Relaxed structures: YN

In YN, one N atom in 16 was replaced by F, Cl or Br. All runs used one cell of 32 atoms, in which the atoms and the lattice relaxed.

F substituting for N in YN (Fm-3m), 1 in 16, relaxed in r2SCAN:
{"group": "Im-3m", "cell": {"a": 9.788}, "sites": [["F", "2a", 0, 0, 0], ["N", "6b", 0, 0, 0.5], ["N", "24h", 0, 0.248, 0.248], ["Y", "8c", 0.25, 0.25, 0.25], ["Y", "12d", 0, 0.25, 0.5], ["Y", "12e", 0, 0, 0.2615]]}

F substituting for N in YN (Fm-3m), 1 in 16, relaxed in PBEsol:
{"group": "Im-3m", "cell": {"a": 9.71}, "sites": [["F", "2a", 0, 0, 0], ["N", "6b", 0, 0, 0.5], ["N", "24h", 0, 0.2481, 0.2481], ["Y", "8c", 0.25, 0.25, 0.25], ["Y", "12d", 0, 0.25, 0.5], ["Y", "12e", 0, 0, 0.261]]}

F substituting for N in YN (Fm-3m), 1 in 16, relaxed in r2SCAN+D3(BJ):
{"group": "Im-3m", "cell": {"a": 9.754}, "sites": [["F", "2a", 0, 0, 0], ["N", "6b", 0, 0, 0.5], ["N", "24h", 0, 0.248, 0.248], ["Y", "8c", 0.25, 0.25, 0.25], ["Y", "12d", 0, 0.25, 0.5], ["Y", "12e", 0, 0, 0.2612]]}

Cl substituting for N in YN (Fm-3m), 1 in 16, relaxed in r2SCAN:
{"group": "Im-3m", "cell": {"a": 9.861}, "sites": [["Cl", "2a", 0, 0, 0], ["N", "6b", 0, 0, 0.5], ["N", "24h", 0, 0.2496, 0.2496], ["Y", "8c", 0.25, 0.25, 0.25], ["Y", "12d", 0, 0.25, 0.5], ["Y", "12e", 0, 0, 0.2684]]}

Cl substituting for N in YN (Fm-3m), 1 in 16, relaxed in PBEsol:
{"group": "Im-3m", "cell": {"a": 9.779}, "sites": [["Cl", "2a", 0, 0, 0], ["N", "6b", 0, 0, 0.5], ["N", "24h", 0, 0.2496, 0.2496], ["Y", "8c", 0.25, 0.25, 0.25], ["Y", "12d", 0, 0.25, 0.5], ["Y", "12e", 0, 0, 0.2676]]}

Cl substituting for N in YN (Fm-3m), 1 in 16, relaxed in r2SCAN+D3(BJ):
{"group": "Im-3m", "cell": {"a": 9.826}, "sites": [["Cl", "2a", 0, 0, 0], ["N", "6b", 0, 0, 0.5], ["N", "24h", 0, 0.2496, 0.2496], ["Y", "8c", 0.25, 0.25, 0.25], ["Y", "12d", 0, 0.25, 0.5], ["Y", "12e", 0, 0, 0.2682]]}

Br substituting for N in YN (Fm-3m), 1 in 16, relaxed in r2SCAN:
{"group": "Im-3m", "cell": {"a": 9.899}, "sites": [["Br", "2a", 0, 0, 0], ["N", "6b", 0, 0, 0.5], ["N", "24h", 0, 0.2503, 0.2503], ["Y", "8c", 0.25, 0.25, 0.25], ["Y", "12d", 0, 0.25, 0.5], ["Y", "12e", 0, 0, 0.2717]]}

Br substituting for N in YN (Fm-3m), 1 in 16, relaxed in PBEsol:
{"group": "Im-3m", "cell": {"a": 9.816}, "sites": [["Br", "2a", 0, 0, 0], ["N", "6b", 0, 0, 0.5], ["N", "24h", 0, 0.2502, 0.2502], ["Y", "8c", 0.25, 0.25, 0.25], ["Y", "12d", 0, 0.25, 0.5], ["Y", "12e", 0, 0, 0.2711]]}

Br substituting for N in YN (Fm-3m), 1 in 16, relaxed in r2SCAN+D3(BJ):
{"group": "Im-3m", "cell": {"a": 9.863}, "sites": [["Br", "2a", 0, 0, 0], ["N", "6b", 0, 0, 0.5], ["N", "24h", 0, 0.2503, 0.2503], ["Y", "8c", 0.25, 0.25, 0.25], ["Y", "12d", 0, 0.25, 0.5], ["Y", "12e", 0, 0, 0.2716]]}
